Crystal record: K4CoSi2O7 (P-1)

The starting structure is that of Rb4CuSi2O7 (P-1), with Cu replaced by Co, and Rb replaced by K.

VASP relaxed the atoms and the lattice in PBE+U, with PBE PAW potentials (O, Si, K_sv, Co), a 520 eV cutoff, Gaussian smearing of 0.05 eV, U = 3.32 eV on Co d and 4×4×4 k-points along the computed cell's own vectors. r2SCAN was run once at that geometry, with no U, from the same starting spins. The spins are collinear and spin–orbit coupling is left out, so no moment has an orbital part. An atom's moment is the part within a sphere round it, so the atoms' moments needn't add up to the cell's. In a test, such moments on V to Ni lay typically 0.2 to 0.4 μB from measured ordered moments. In a test, a search of spin orders like the one below ended with antiparallel spins for three in four known antiferromagnets, and with parallel ones for seven in eight ferromagnets.

Computing times, on virtual CPUs of a shared server
Method | k-points | Work | Runs | Total CPU time
PBE+U (VASP) | 4×4×4 | 1 cell of 14 atoms, relaxed | 10 | 7.7 h
r2SCAN (VASP) | 4×4×4 | 1 cell of 14 atoms, fixed geometry | 1 | 61 min
A total includes any relaxation, mostly from another method's geometry, and further runs for band edges, spin states, other properties or references, whose cells and meshes can differ.

The PBE+U formation energy is against the pure elements, each relaxed by the same method but with no U on Co. It includes the fitted corrections of Wang et al. (2021) that the Materials Project uses: −0.687 eV for each O and −1.638 eV for each Co. In a test on known compounds, such values lay typically 0.05 eV per atom from measured enthalpies, and over 0.18 in one case of ten. It doesn't show whether the crystal is stable against other compounds.

Net spin moment of the 14-atom cell: PBE+U gives 3.00 μB, r2SCAN gives 3.00 μB
Formation energy: PBE+U gives −2.461 eV/atom
Volume: PBE+U gives 17.72 Å³ per atom

In PBE+U the state given has parallel spins, and a gap at the computed k-points. Its spins started with sizes of 4 μB on Co. The crystal was first relaxed from a start with parallel spins, and two other patterns of signs were then tried at that geometry. The first state is the one given. The nearest other had antiparallel spins that cancel, and lay within 1 meV per atom of Co of it, above or below. So small a difference leaves the true order open. The relaxation kept the symmetry of the atoms and their starting spins. Any distortions of under 0.02 Å were then averaged out.

The crystal is triclinic (P-1). Its 14-atom cell in fractional coordinates:
a, b, c = 6.198, 6.874, 7.015 Å; α, β, γ = 113.42°, 100.03°, 106.74°
O 0.4762 0.2358 0.2255
O 0.8219 0.7355 0.5622
O 0.1781 0.2645 0.4378
O 0.7878 0.158 0.7645
O 0.2122 0.842 0.2355
O 0.5238 0.7642 0.7745
O 0 0 0
Si 0.2177 0.0729 0.2237
Si 0.7823 0.9271 0.7763
K 0.315 0.0604 0.708
K 0.685 0.9396 0.292
K 0.9185 0.4537 0.215
K 0.0815 0.5463 0.785
Co 0.5 0.5 0.5

Spin moments in μB, in the same order of atoms:
PBE+U: 0.07 0.07 0.07 0.00 0.00 0.07 0.00 0.00 0.00 0.00 0.00 0.00 0.00 2.66
r2SCAN: 0.08 0.08 0.08 0.00 0.00 0.08 0.00 0.00 0.00 0.00 0.00 0.00 0.00 2.62